Relaxed structures from a DFT study of interstitial Ti in InP (F-43m)

They can include metastable forms and reference structures, such as a clean host or a free molecule. Learned potentials proposed many of the starting structures, and made any amorphous part.

A periodic cell (In27P27Ti), relaxed in HSE06:
55
Lattice="-8.8286 0 8.8286 0 8.8286 8.8286 -8.8286 8.8286 0" pbc="T T T"
In -2.843 0.173 2.841
In -2.935 5.859 2.931
P -4.405 4.392 4.41
P -7.346 7.341 4.401
P -10.214 10.358 4.41
In -5.815 0.058 5.824
In -5.872 5.879 5.876
In -8.862 8.77 5.867
In -2.925 8.803 5.88
In -5.939 11.489 5.921
In -11.759 11.755 5.875
In -0.122 5.861 5.982
P -7.337 4.4 7.342
P -10.318 7.28 7.327
P -4.397 7.338 7.354
P -7.408 10.155 7.427
P -13.212 10.284 7.368
P -10.333 13.19 7.421
In -8.786 0.12 8.775
In -8.8 5.883 8.821
In -11.761 8.769 8.803
In -8.838 11.712 8.846
In -14.673 11.788 8.814
In -11.743 14.742 8.847
In -5.868 8.749 8.879
In -5.98 14.706 8.919
P -4.418 10.354 10.221
P -10.241 16.251 10.245
P -10.29 4.411 10.272
P -13.242 7.314 10.285
P -10.296 10.218 10.317
P -16.137 10.338 10.309
P -13.177 13.228 10.281
P -7.399 13.2 10.324
P -7.298 7.253 10.355
In -14.709 8.799 11.743
In -8.835 14.743 11.741
In -8.762 3.032 11.761
In -8.788 8.754 11.771
In -11.757 11.743 11.768
In -5.877 11.756 11.766
In -14.537 14.688 11.808
P -13.108 16.348 13.149
P -10.294 7.317 13.245
P -13.224 10.236 13.218
P -7.362 10.282 13.223
P -10.274 13.238 13.189
P -16.161 13.197 13.442
In -11.759 14.724 14.577
In -8.814 11.787 14.68
Ti -14.683 14.569 14.66
P -10.321 10.343 16.137
P -13.423 13.223 16.092
P -16.176 16.172 16.164
In -11.795 11.856 17.58

A periodic cell (In27P27Ti, charge -2), relaxed in HSE06:
55
Lattice="-8.8286 0 8.8286 0 8.8286 8.8286 -8.8286 8.8286 0" pbc="T T T"
In -2.418 0.382 2.493
In -2.94 5.87 2.934
P -10.073 10.478 4.348
P -4.393 4.367 4.411
P -7.35 7.336 4.401
In -8.9 8.776 5.848
In -11.806 11.625 5.839
In -5.86 5.874 5.879
In -2.928 8.807 5.884
In -6.017 11.488 6.032
In -9.106 14.536 6.073
P -10.403 7.286 7.246
P -7.349 4.426 7.337
P -13.329 10.193 7.276
P -4.378 7.326 7.378
P -7.443 10.072 7.496
P -10.472 13.039 7.497
In -8.655 0.124 8.648
In -11.721 3.124 8.648
In -5.777 2.997 8.774
In -8.795 6.013 8.761
In -11.819 8.779 8.752
In -8.886 11.633 8.913
In -11.775 14.711 8.926
In -5.81 8.749 8.954
In -6.066 14.549 9.096
P -4.3 10.451 10.118
P -10.041 16.196 10.075
P -10.255 4.491 10.232
P -13.283 7.294 10.286
P -16.09 10.357 10.262
P -7.283 7.261 10.391
P -10.383 10.164 10.381
P -13.284 13.303 10.387
P -7.45 13.036 10.488
In -8.656 3.142 11.686
In -14.707 8.815 11.76
In -8.767 8.768 11.812
In -5.809 11.607 11.828
In -11.792 11.797 11.789
In -8.879 14.702 11.791
In -14.447 14.939 12.096
P -12.755 16.769 12.667
P -10.29 7.283 13.287
P -7.297 10.191 13.322
P -13.267 10.278 13.276
P -10.392 13.321 13.271
P -16.245 13.166 13.538
In -12.108 14.992 14.388
In -14.495 17.3 14.479
In -8.793 11.83 14.591
Ti -14.864 14.556 14.858
P -10.266 10.359 16.089
P -13.52 13.208 16.214
P -16.285 15.916 16.278

A periodic cell (In27P27Ti, charge -1, net moment 1 μB), relaxed in HSE06:
55
Lattice="-8.8286 0 8.8286 0 8.8286 8.8286 -8.8286 8.8286 0" pbc="T T T"
In -2.516 0.322 2.534
In -2.958 5.877 2.942
P -10.122 10.441 4.345
P -4.404 4.373 4.413
P -7.353 7.339 4.393
In -8.878 8.79 5.844
In -11.815 11.64 5.837
In -5.869 5.879 5.874
In -2.942 8.814 5.878
In -5.991 11.556 5.962
In -9.145 14.53 6.063
P -7.35 4.429 7.34
P -10.364 7.302 7.273
P -13.29 10.217 7.324
P -4.388 7.332 7.364
P -7.411 10.132 7.449
P -10.477 13.029 7.496
In -8.705 0.134 8.671
In -11.733 3.095 8.691
In -5.805 2.997 8.781
In -8.778 5.996 8.792
In -11.787 8.786 8.782
In -5.835 8.756 8.914
In -8.867 11.647 8.901
In -11.776 14.715 8.892
In -6.038 14.587 9.054
P -4.346 10.434 10.139
P -10.084 16.2 10.09
P -10.276 4.497 10.239
P -13.28 7.312 10.286
P -16.113 10.356 10.262
P -7.248 7.257 10.407
P -10.325 10.157 10.381
P -13.236 13.264 10.358
P -7.429 13.068 10.453
In -8.718 3.097 11.679
In -14.719 8.822 11.753
In -8.741 8.752 11.835
In -5.838 11.632 11.838
In -11.757 11.764 11.774
In -8.87 14.713 11.771
In -14.4 14.835 12.036
P -12.806 16.675 12.778
P -10.303 7.292 13.283
P -7.27 10.173 13.347
P -13.261 10.285 13.251
P -10.355 13.287 13.253
P -16.273 13.226 13.455
In -11.998 14.929 14.434
In -8.78 11.807 14.617
In -14.47 17.348 14.604
Ti -14.932 14.575 14.855
P -10.294 10.367 16.095
P -13.419 13.278 16.144
P -16.335 15.937 16.262

A periodic cell (In27P27Ti, net moment 2 μB), relaxed in HSE06:
55
Lattice="-8.8286 0 8.8286 0 8.8286 8.8286 -8.8286 8.8286 0" pbc="T T T"
In -5.921 5.92 0.086
In -8.821 5.89 2.936
In -5.893 8.807 2.918
P -4.396 4.403 4.401
P -7.341 7.341 4.409
P -10.296 10.291 4.402
In -11.668 5.901 5.828
In -8.808 2.935 5.873
In -5.867 5.872 5.875
In -8.834 8.8 5.86
In -14.679 8.874 5.9
In -5.889 11.56 5.856
In -11.757 11.771 5.877
In -8.832 14.691 5.895
P -7.339 4.4 7.348
P -4.403 7.345 7.348
P -10.275 7.34 7.354
P -7.385 10.229 7.361
P -13.205 10.306 7.373
P -10.287 13.224 7.36
In -8.808 5.872 8.823
In -11.751 8.808 8.82
In -5.882 8.8 8.828
In -14.711 11.76 8.825
In -8.804 11.769 8.819
In -11.752 14.713 8.814
P -10.304 4.41 10.276
P -7.335 7.319 10.31
P -13.22 7.354 10.306
P -16.19 10.299 10.298
P -10.272 10.283 10.292
P -4.432 10.324 10.26
P -13.198 13.207 10.271
P -7.365 13.238 10.313
P -10.297 16.185 10.294
In -2.951 8.874 11.717
In -14.658 14.671 11.717
In -8.838 2.96 11.762
In -11.749 5.883 11.766
In -8.803 8.812 11.765
In -11.749 11.756 11.77
In -5.886 11.771 11.769
P -10.263 7.332 13.237
P -13.208 10.226 13.195
P -7.341 10.283 13.239
P -10.264 13.224 13.216
P -13.199 16.203 13.22
P -16.12 13.173 13.258
In -11.745 8.799 14.702
Ti -14.624 14.579 14.777
P -13.332 13.216 16.098
P -10.327 10.328 16.157
P -16.186 16.223 16.214
In -8.872 8.874 17.644
In -11.8 11.802 17.624

A periodic cell (In27P27Ti, charge +4), relaxed in DD-RSH-CAM:
55
Lattice="-8.8286 0 8.8286 0 8.8286 8.8286 -8.8286 8.8286 0" pbc="T T T"
In -0.074 0.072 0.075
In -2.887 2.884 0.06
In -5.881 5.9 0.22
In -2.868 0.075 2.872
In -0.063 2.88 2.885
In -5.874 2.964 2.966
In -8.803 5.888 2.973
In -2.968 5.865 2.969
In -5.898 8.798 2.976
P -4.42 4.411 4.427
P -7.348 7.337 4.43
P -10.292 10.291 4.465
In -5.889 0.222 5.885
In -8.81 2.964 5.898
In -2.964 2.964 5.881
In -11.557 5.899 5.895
In -5.887 5.874 5.89
In -0.218 5.901 5.878
In -8.801 8.798 5.883
In -2.973 8.801 5.897
In -5.889 11.559 5.888
P -7.352 4.411 7.354
P -4.424 7.338 7.35
P -10.269 7.391 7.407
P -13.209 10.325 7.397
P -7.388 10.267 7.393
P -10.324 13.214 7.384
In -5.899 2.963 8.811
In -8.807 5.865 8.808
In -2.97 5.889 8.805
In -11.758 8.85 8.849
In -5.875 8.8 8.802
In -8.832 11.776 8.833
P -10.301 4.445 10.303
P -13.2 7.391 10.338
P -7.404 7.396 10.267
P -16.143 10.29 10.311
P -10.304 10.325 10.301
P -4.456 10.292 10.296
P -13.223 13.214 10.278
P -7.38 13.211 10.33
P -10.299 16.13 10.304
In -5.897 5.902 11.556
In -8.851 8.853 11.752
In -11.774 11.776 11.771
P -10.336 7.395 13.199
P -13.214 10.268 13.215
P -7.397 10.328 13.205
P -10.277 13.211 13.222
P -16.102 13.316 13.332
P -13.326 16.093 13.331
Ti -14.715 14.711 14.718
P -10.308 10.292 16.145
P -13.327 13.316 16.105
P -16.103 16.094 16.106

A periodic cell (In27P27Ti, charge +3, net moment 1 μB), relaxed in DD-RSH-CAM:
55
Lattice="-8.8286 0 8.8286 0 8.8286 8.8286 -8.8286 8.8286 0" pbc="T T T"
In -2.915 2.928 0.033
In -0.066 0.067 0.063
In -5.89 5.901 0.193
In -2.885 0.066 2.88
In -0.042 2.921 2.902
In -5.872 2.953 2.964
In -8.811 5.887 2.965
In -2.96 5.867 2.964
In -5.901 8.808 2.965
P -4.42 4.412 4.426
P -7.353 7.342 4.425
P -10.293 10.298 4.443
In -5.888 0.173 5.888
In -8.813 2.952 5.902
In -2.96 2.953 5.877
In -11.584 5.899 5.886
In -5.887 5.882 5.889
In -0.187 5.9 5.889
In -8.813 8.81 5.877
In -2.96 8.809 5.902
In -5.889 11.588 5.888
P -7.352 4.413 7.354
P -4.421 7.342 7.354
P -10.271 7.383 7.397
P -13.217 10.318 7.388
P -7.382 10.266 7.387
P -10.326 13.211 7.381
In -5.901 2.954 8.814
In -8.813 5.867 8.815
In -2.963 5.889 8.812
In -11.763 8.843 8.843
In -5.873 8.809 8.815
In -8.83 11.773 8.832
P -10.303 4.438 10.301
P -13.208 7.383 10.335
P -7.395 7.386 10.274
P -16.16 10.296 10.311
P -10.304 10.316 10.301
P -4.441 10.3 10.294
P -13.225 13.211 10.276
P -7.376 13.209 10.332
P -10.3 16.145 10.304
In -5.887 5.901 11.586
In -8.845 8.847 11.759
In -11.775 11.772 11.774
P -10.328 7.385 13.21
P -13.218 10.265 13.222
P -7.385 10.317 13.218
P -10.273 13.209 13.227
P -16.13 13.272 13.302
P -13.273 16.118 13.287
Ti -14.722 14.73 14.711
P -13.298 13.283 16.134
P -10.31 10.3 16.163
P -16.146 16.118 16.159

A periodic cell (In27P27Ti, charge +2, net moment 2 μB), relaxed in DD-RSH-CAM:
55
Lattice="-8.8286 0 8.8286 0 8.8286 8.8286 -8.8286 8.8286 0" pbc="T T T"
In -2.927 2.94 0.021
In -5.922 5.91 0.149
In -2.901 0.08 2.906
In -8.824 5.899 2.942
In -5.897 8.807 2.95
In -5.878 2.946 2.96
In -2.953 5.865 2.959
P -4.418 4.406 4.424
P -7.353 7.341 4.417
P -10.278 10.313 4.436
In -5.883 0.12 5.885
In -8.815 2.947 5.892
In -2.954 2.946 5.88
In -11.621 5.903 5.851
In -5.885 5.882 5.886
In -0.145 5.9 5.923
In -8.82 8.809 5.873
In -2.948 8.805 5.901
In -5.887 11.586 5.884
P -7.348 4.406 7.352
P -4.413 7.338 7.359
P -10.277 7.364 7.378
P -13.219 10.303 7.379
P -7.379 10.254 7.387
P -10.326 13.208 7.387
In -5.89 2.946 8.814
In -8.815 5.866 8.815
In -2.943 5.896 8.832
In -11.765 8.823 8.834
In -5.871 8.804 8.825
In -8.831 11.76 8.835
In -8.866 0.079 8.865
P -10.301 4.429 10.299
P -13.218 7.363 10.324
P -7.378 7.362 10.282
P -16.161 10.309 10.316
P -10.298 10.287 10.302
P -4.436 10.309 10.287
P -13.217 13.209 10.277
P -7.377 13.209 10.328
P -10.297 16.19 10.301
In -5.845 5.908 11.628
In -8.846 2.944 11.745
In -8.833 8.824 11.768
In -11.765 11.759 11.768
P -10.317 7.362 13.226
P -13.214 10.254 13.219
P -7.377 10.303 13.225
P -10.27 13.211 13.217
P -13.226 16.176 13.234
P -16.145 13.246 13.286
Ti -14.711 14.693 14.717
P -13.281 13.252 16.144
P -10.316 10.312 16.164
P -16.194 16.175 16.198

A periodic cell (In27P27Ti, charge +1, net moment 3 μB), relaxed in DD-RSH-CAM:
55
Lattice="-8.8286 0 8.8286 0 8.8286 8.8286 -8.8286 8.8286 0" pbc="T T T"
In -2.976 5.863 2.926
In -5.914 8.797 2.926
In -5.835 2.912 2.955
In -0.022 2.93 2.953
In -8.847 5.909 2.95
P -4.421 4.396 4.437
P -7.37 7.335 4.431
P -10.316 10.281 4.423
In -5.907 5.864 5.9
In -8.874 8.798 5.888
In -2.962 8.798 5.898
In -11.795 11.725 5.901
In -5.906 11.755 5.895
In -8.819 14.687 5.91
In -8.849 2.914 5.966
P -7.369 4.396 7.386
P -10.385 7.334 7.356
P -4.432 7.326 7.37
Ti -13.273 7.363 7.361
P -13.262 10.215 7.371
P -7.369 10.25 7.352
P -10.329 13.221 7.357
In -8.88 5.867 8.828
In -5.905 8.798 8.841
In -14.732 11.726 8.839
In -8.85 11.737 8.773
In -2.963 11.759 8.837
In -11.792 14.691 8.84
In -8.819 17.624 8.845
In -11.657 8.942 8.981
In -6.039 14.536 8.968
P -13.278 7.327 10.247
P -10.322 4.387 10.308
P -7.365 7.302 10.302
P -16.21 10.282 10.316
P -4.414 10.253 10.303
P -13.274 13.222 10.303
P -10.325 16.167 10.304
P -10.229 10.343 10.402
P -7.452 13.118 10.39
In -8.851 8.715 11.785
In -11.858 11.738 11.782
In -14.721 14.691 11.811
In -11.783 17.626 11.808
P -7.471 10.351 13.16
P -10.24 13.121 13.176
P -10.331 7.298 13.27
P -13.279 10.25 13.261
P -16.202 13.213 13.255
P -13.252 16.161 13.318
In -6.047 8.953 14.585
In -11.656 14.549 14.587
P -10.325 10.252 16.216
P -13.262 13.259 16.191
P -16.138 16.157 16.207

A periodic cell (In27P27Ti), relaxed in DD-RSH-CAM:
55
Lattice="-8.8286 0 8.8286 0 8.8286 8.8286 -8.8286 8.8286 0" pbc="T T T"
In -2.845 0.171 2.843
In -2.935 5.858 2.932
P -4.406 4.392 4.41
P -7.346 7.342 4.401
P -10.211 10.359 4.408
In -5.816 0.06 5.825
In -5.872 5.878 5.876
In -8.863 8.769 5.866
In -2.925 8.801 5.88
In -5.937 11.486 5.92
In -11.76 11.753 5.874
In -0.126 5.864 5.981
P -7.337 4.401 7.342
P -10.318 7.279 7.328
P -4.397 7.339 7.354
P -7.409 10.152 7.428
P -13.212 10.284 7.369
P -10.335 13.189 7.421
In -8.784 0.122 8.773
In -8.8 5.882 8.821
In -11.76 8.768 8.803
In -8.838 11.711 8.846
In -14.675 11.787 8.813
In -11.742 14.744 8.847
In -5.867 8.747 8.881
In -5.98 14.708 8.924
P -4.418 10.354 10.219
P -10.239 16.255 10.244
P -10.291 4.41 10.272
P -13.239 7.315 10.286
P -10.296 10.217 10.317
P -16.137 10.34 10.311
P -13.176 13.225 10.278
P -7.399 13.197 10.326
P -7.299 7.251 10.356
In -14.709 8.798 11.743
In -8.835 14.744 11.74
In -8.76 3.035 11.762
In -8.787 8.754 11.77
In -11.756 11.742 11.767
In -5.876 11.754 11.767
In -14.537 14.685 11.804
P -10.295 7.318 13.241
P -13.221 10.234 13.215
P -7.364 10.283 13.223
P -10.272 13.237 13.188
P -13.113 16.343 13.151
P -16.155 13.204 13.442
In -11.757 14.72 14.578
In -8.813 11.786 14.682
Ti -14.687 14.575 14.665
P -10.323 10.344 16.137
P -13.425 13.229 16.09
P -16.175 16.174 16.163
In -11.797 11.858 17.579

A periodic cell (In27P27Ti, charge -2), relaxed in DD-RSH-CAM:
55
Lattice="-8.8286 0 8.8286 0 8.8286 8.8286 -8.8286 8.8286 0" pbc="T T T"
In -2.404 0.393 2.481
In -2.941 5.871 2.935
P -10.064 10.486 4.347
P -4.393 4.367 4.411
P -7.351 7.336 4.401
In -8.904 8.773 5.847
In -11.811 11.618 5.837
In -5.861 5.873 5.88
In -2.928 8.806 5.882
In -6.017 11.481 6.034
In -9.112 14.534 6.075
P -10.409 7.279 7.243
P -7.351 4.426 7.339
P -13.339 10.188 7.274
P -4.377 7.327 7.378
P -7.445 10.062 7.501
P -10.482 13.033 7.5
In -8.649 0.131 8.643
In -11.716 3.129 8.643
In -11.82 8.78 8.748
In -5.775 2.999 8.774
In -8.795 6.015 8.759
In -8.886 11.633 8.914
In -11.777 14.711 8.93
In -5.808 8.745 8.961
In -6.069 14.547 9.102
P -4.298 10.457 10.112
P -10.032 16.196 10.066
P -10.256 4.495 10.23
P -13.281 7.296 10.283
P -16.086 10.358 10.263
P -7.282 7.254 10.396
P -10.384 10.162 10.381
P -13.292 13.307 10.393
P -7.451 13.029 10.498
In -8.65 3.148 11.681
In -14.705 8.814 11.761
In -8.763 8.769 11.813
In -5.806 11.598 11.834
In -11.791 11.799 11.788
In -8.882 14.702 11.794
In -14.448 14.941 12.102
P -12.75 16.778 12.658
P -10.287 7.284 13.284
P -7.297 10.188 13.332
P -13.264 10.28 13.274
P -10.399 13.325 13.278
P -16.241 13.169 13.538
In -12.114 14.995 14.386
In -14.496 17.295 14.478
In -8.793 11.833 14.589
Ti -14.87 14.55 14.864
P -10.267 10.361 16.085
P -13.518 13.213 16.21
P -16.281 15.918 16.274

A periodic cell (In27P27Ti, charge -1, net moment 1 μB), relaxed in DD-RSH-CAM:
55
Lattice="-8.8286 0 8.8286 0 8.8286 8.8286 -8.8286 8.8286 0" pbc="T T T"
In -2.504 0.333 2.52
In -2.958 5.879 2.942
P -10.116 10.444 4.344
P -4.405 4.373 4.413
P -7.353 7.339 4.393
In -8.881 8.787 5.844
In -11.819 11.633 5.834
In -5.87 5.878 5.874
In -2.942 8.813 5.876
In -5.992 11.555 5.962
In -9.153 14.526 6.066
P -7.353 4.43 7.34
P -10.37 7.295 7.269
P -13.297 10.215 7.325
P -4.388 7.333 7.364
P -7.412 10.126 7.451
P -10.488 13.021 7.499
In -8.702 0.141 8.666
In -11.73 3.098 8.69
In -5.805 3 8.78
In -8.778 5.999 8.792
In -11.787 8.787 8.779
In -5.835 8.752 8.919
In -8.867 11.647 8.901
In -11.777 14.716 8.894
In -6.04 14.583 9.06
P -4.347 10.439 10.134
P -10.076 16.201 10.081
P -10.276 4.503 10.238
P -13.278 7.313 10.283
P -16.109 10.357 10.262
P -7.244 7.25 10.413
P -10.324 10.155 10.382
P -13.239 13.264 10.359
P -7.431 13.061 10.464
In -8.717 3.1 11.674
In -14.717 8.821 11.753
In -8.737 8.753 11.835
In -5.837 11.624 11.845
In -11.756 11.765 11.772
In -8.873 14.713 11.773
In -14.394 14.833 12.04
P -12.802 16.688 12.77
P -13.259 10.287 13.25
P -10.299 7.293 13.281
P -10.36 13.289 13.258
P -7.269 10.167 13.357
P -16.273 13.232 13.449
In -12.006 14.932 14.43
In -8.78 11.808 14.615
In -14.469 17.345 14.607
Ti -14.938 14.57 14.861
P -10.295 10.369 16.091
P -13.414 13.281 16.144
P -16.335 15.939 16.26

A periodic cell (In27P27Ti, net moment 2 μB), relaxed in DD-RSH-CAM:
55
Lattice="-8.8286 0 8.8286 0 8.8286 8.8286 -8.8286 8.8286 0" pbc="T T T"
In -5.899 5.878 0.105
In -5.888 8.81 2.928
P -4.402 4.404 4.404
P -7.346 7.345 4.404
P -10.278 10.295 4.396
In -5.86 0.072 5.883
In -2.927 2.937 5.862
In -11.65 5.887 5.857
In -5.868 5.88 5.873
In -0.064 5.866 5.892
In -8.822 8.811 5.862
In -5.876 11.589 5.893
P -7.337 4.403 7.339
P -4.398 7.342 7.353
P -10.269 7.359 7.356
P -7.378 10.242 7.374
P -13.201 10.303 7.365
P -10.301 13.21 7.368
In -5.878 2.934 8.811
In -8.807 5.875 8.813
In -11.757 8.804 8.824
In -5.868 8.805 8.833
In -8.818 11.756 8.83
In -11.756 14.709 8.824
P -10.296 4.417 10.27
P -7.352 7.339 10.294
P -13.225 7.355 10.308
P -16.171 10.292 10.289
P -10.291 10.281 10.3
P -4.418 10.312 10.271
P -13.21 13.206 10.276
P -7.373 13.219 10.315
P -10.286 16.177 10.291
In -8.823 2.956 11.739
In -5.848 5.868 11.686
In -2.934 8.859 11.726
In -11.758 5.873 11.758
In -8.818 8.811 11.766
In -11.76 11.759 11.775
In -5.876 11.765 11.763
In -8.821 14.711 11.765
P -10.292 7.34 13.228
P -13.219 10.248 13.213
P -7.351 10.292 13.222
P -10.269 13.221 13.215
P -13.211 16.183 13.231
P -16.138 13.205 13.269
In -11.751 8.808 14.711
In -8.808 11.765 14.698
Ti -14.671 14.604 14.748
P -13.286 13.236 16.131
P -10.301 10.309 16.155
P -16.166 16.183 16.184
In -8.844 8.851 17.641
In -11.774 11.78 17.629
